Relaxed structures: NiB

In NiB, every Ni atom was replaced by Co, Pd or Pt. Each began in the structure of NiB, and the atoms and the lattice relaxed within its symmetry.

CoB (Cmcm), relaxed in r2SCAN+rVV10 (our DFT code):
{"group": "Cmcm", "cell": {"a": 2.833, "b": 7.113, "c": 3.011}, "sites": [["B", "4c", 0, 0.4265, 0.75], ["Co", "4c", 0, 0.1388, 0.75]]}

PdB (Cmcm), unstable to distortion according to a learned potential, relaxed in TM (VASP):
{"group": "Cmcm", "cell": {"a": 3.37, "b": 7.794, "c": 3.097}, "sites": [["B", "4c", 0, 0.445, 0.25], ["Pd", "4c", 0, 0.1508, 0.25]]}

PdB (Cmcm), unstable to distortion according to a learned potential, relaxed in r2SCAN+rVV10 (our DFT code):
{"group": "Cmcm", "cell": {"a": 3.445, "b": 7.681, "c": 3.119}, "sites": [["B", "4c", 0, 0.4499, 0.25], ["Pd", "4c", 0, 0.1529, 0.25]]}

PdB (Cmcm), unstable to distortion according to a learned potential, relaxed in HISS (our DFT code):
{"group": "Cmcm", "cell": {"a": 3.4, "b": 7.721, "c": 3.111}, "sites": [["B", "4c", 0, 0.4512, 0.25], ["Pd", "4c", 0, 0.1519, 0.25]]}

PtB (Cmcm), unstable to distortion according to a learned potential, relaxed in LDA (VASP):
{"group": "Cmcm", "cell": {"a": 3.467, "b": 7.489, "c": 3.238}, "sites": [["B", "4c", 0, 0.4489, 0.25], ["Pt", "4c", 0, 0.1573, 0.25]]}

PtB (Cmcm), unstable to distortion according to a learned potential, relaxed in TM (VASP):
{"group": "Cmcm", "cell": {"a": 3.461, "b": 7.603, "c": 3.215}, "sites": [["B", "4c", 0, 0.4462, 0.25], ["Pt", "4c", 0, 0.1561, 0.25]]}

PtB (Cmcm), unstable to distortion according to a learned potential, relaxed in r2SCAN+rVV10 (our DFT code):
{"group": "Cmcm", "cell": {"a": 3.51, "b": 7.53, "c": 3.245}, "sites": [["B", "4c", 0, 0.4488, 0.25], ["Pt", "4c", 0, 0.158, 0.25]]}

PtB (Cmcm), unstable to distortion according to a learned potential, relaxed in HISS (our DFT code):
{"group": "Cmcm", "cell": {"a": 3.449, "b": 7.583, "c": 3.219}, "sites": [["B", "4c", 0, 0.4464, 0.25], ["Pt", "4c", 0, 0.1568, 0.25]]}

PtB (Cmcm), unstable to distortion according to a learned potential, relaxed in HSE06 (our DFT code):
{"group": "Cmcm", "cell": {"a": 3.473, "b": 7.572, "c": 3.239}, "sites": [["B", "4c", 0, 0.4473, 0.25], ["Pt", "4c", 0, 0.1574, 0.25]]}

PtB (Cmcm), held on the lattice of NiB, relaxed in LDA (VASP):
{"group": "Cmcm", "cell": {"a": 2.867, "b": 7.25, "c": 2.949}, "sites": [["B", "4c", 0, 0.4387, 0.75], ["Pt", "4c", 0, 0.1506, 0.75]]}

PtB (Cmcm), held on the lattice of NiB, relaxed in TM (VASP):
{"group": "Cmcm", "cell": {"a": 2.895, "b": 7.335, "c": 2.954}, "sites": [["B", "4c", 0, 0.4381, 0.75], ["Pt", "4c", 0, 0.1504, 0.75]]}

PtB (Cmcm), held on the lattice of NiB, relaxed in r2SCAN+rVV10 (our DFT code):
{"group": "Cmcm", "cell": {"a": 2.912, "b": 7.294, "c": 2.957}, "sites": [["B", "4c", 0, 0.4385, 0.75], ["Pt", "4c", 0, 0.1505, 0.75]]}

PtB (Cmcm), held on the lattice of NiB, relaxed in HISS (our DFT code):
{"group": "Cmcm", "cell": {"a": 2.844, "b": 7.329, "c": 2.958}, "sites": [["B", "4c", 0, 0.4371, 0.75], ["Pt", "4c", 0, 0.1498, 0.75]]}

PtB (Cmcm), held on the lattice of NiB, relaxed in HSE06 (our DFT code):
{"group": "Cmcm", "cell": {"a": 2.873, "b": 7.348, "c": 2.967}, "sites": [["B", "4c", 0, 0.4374, 0.75], ["Pt", "4c", 0, 0.1501, 0.75]]}
